Relaxed structures: MnCoZn2

Films of MnCoZn2 with (100) faces were cut to different thicknesses. Each has the bulk's composition, and bare surfaces. Indices refer to the conventional cell of the ordered crystal (I4/mmm). On the tetragonal axes of the simpler crystal in which Mn and Co aren't told apart, (100) is of the type {110}. The in-plane lattice was held at the bulk's, and all atoms relaxed.

MnCoZn2 (I4/mmm), spin-polarized, relaxed in r2SCAN (VASP):
{"group": "I4/mmm", "cell": {"a": 3.653, "c": 7.686}, "sites": [["Co", "2b", 0, 0, 0.5], ["Mn", "2a", 0, 0, 0], ["Zn", "4d", 0, 0.5, 0.25]]}

The (100) surface of MnCoZn2 (I4/mmm), 3.6 Å film, spin-polarized, relaxed in r2SCAN (VASP):
8
Lattice="3.653 0 0 0 7.6862 0 0 0 14.8186" pbc="T T F"
Mn 1.826 3.843 6.33
Zn 0 1.778 6.471
Zn 0 5.908 6.471
Co 1.826 0 6.743
Co 0 3.843 8.076
Zn 1.826 2.065 8.347
Zn 1.826 5.621 8.347
Mn 0 0 8.489

The (100) surface of MnCoZn2 (I4/mmm), 3.6 Å film, spin-polarized, relaxed in PBEsol (VASP):
8
Lattice="3.6387 0 0 0 7.3967 0 0 0 14.8186" pbc="T T F"
Zn 0 1.672 6.425
Mn 1.819 3.698 6.426
Zn 0 5.724 6.425
Co 1.819 0 6.933
Co 0 3.698 7.886
Mn 0 0 8.393
Zn 1.819 2.026 8.393
Zn 1.819 5.371 8.393

The (100) surface of MnCoZn2 (I4/mmm), 5.5 Å film, spin-polarized, relaxed in r2SCAN (VASP):
12
Lattice="3.653 0 0 0 7.6862 0 0 0 16.6371" pbc="T T F"
Zn 0 1.832 6.44
Zn 0 5.854 6.44
Co 1.826 0 6.62
Mn 1.826 3.843 6.575
Mn 0 0 8.319
Zn 1.826 1.916 8.319
Co 0 3.843 8.319
Zn 1.826 5.77 8.319
Co 1.826 0 10.017
Mn 1.826 3.843 10.062
Zn 0 1.832 10.197
Zn 0 5.854 10.197

The (100) surface of MnCoZn2 (I4/mmm), 5.5 Å film, spin-polarized, relaxed in PBEsol (VASP):
12
Lattice="3.6387 0 0 0 7.3967 0 0 0 16.6371" pbc="T T F"
Zn 0 1.754 6.421
Zn 0 5.643 6.421
Mn 1.819 3.698 6.59
Co 1.819 0 6.735
Mn 0 0 8.319
Zn 1.819 1.869 8.319
Co 0 3.698 8.319
Zn 1.819 5.528 8.319
Co 1.819 0 9.902
Mn 1.819 3.698 10.047
Zn 0 1.754 10.216
Zn 0 5.643 10.216

The (100) surface of MnCoZn2 (I4/mmm), 7.3 Å film, spin-polarized, relaxed in r2SCAN (VASP):
16
Lattice="3.653 0 0 0 7.6862 0 0 0 18.4557" pbc="T T F"
Zn 0 1.801 6.43
Zn 0 5.885 6.43
Mn 1.826 3.843 6.5
Co 1.826 0 6.634
Zn 1.826 1.918 8.297
Co 0 3.843 8.26
Zn 1.826 5.768 8.297
Mn 0 0 8.41
Mn 1.826 3.843 10.045
Co 1.826 0 10.196
Zn 0 1.925 10.158
Zn 0 5.762 10.158
Co 0 3.843 11.821
Mn 0 0 11.956
Zn 1.826 2.042 12.025
Zn 1.826 5.644 12.025

The (100) surface of MnCoZn2 (I4/mmm), 7.3 Å film, spin-polarized, relaxed in PBEsol (VASP):
16
Lattice="3.6387 0 0 0 7.3967 0 0 0 18.4557" pbc="T T F"
Zn 0 1.744 6.429
Zn 0 5.653 6.429
Mn 1.819 3.698 6.578
Co 1.819 0 6.737
Co 0 3.698 8.247
Mn 0 0 8.34
Zn 1.819 1.855 8.335
Zn 1.819 5.541 8.335
Zn 0 1.843 10.121
Mn 1.819 3.698 10.116
Zn 0 5.554 10.121
Co 1.819 0 10.209
Co 0 3.698 11.719
Mn 0 0 11.878
Zn 1.819 1.955 12.027
Zn 1.819 5.442 12.027
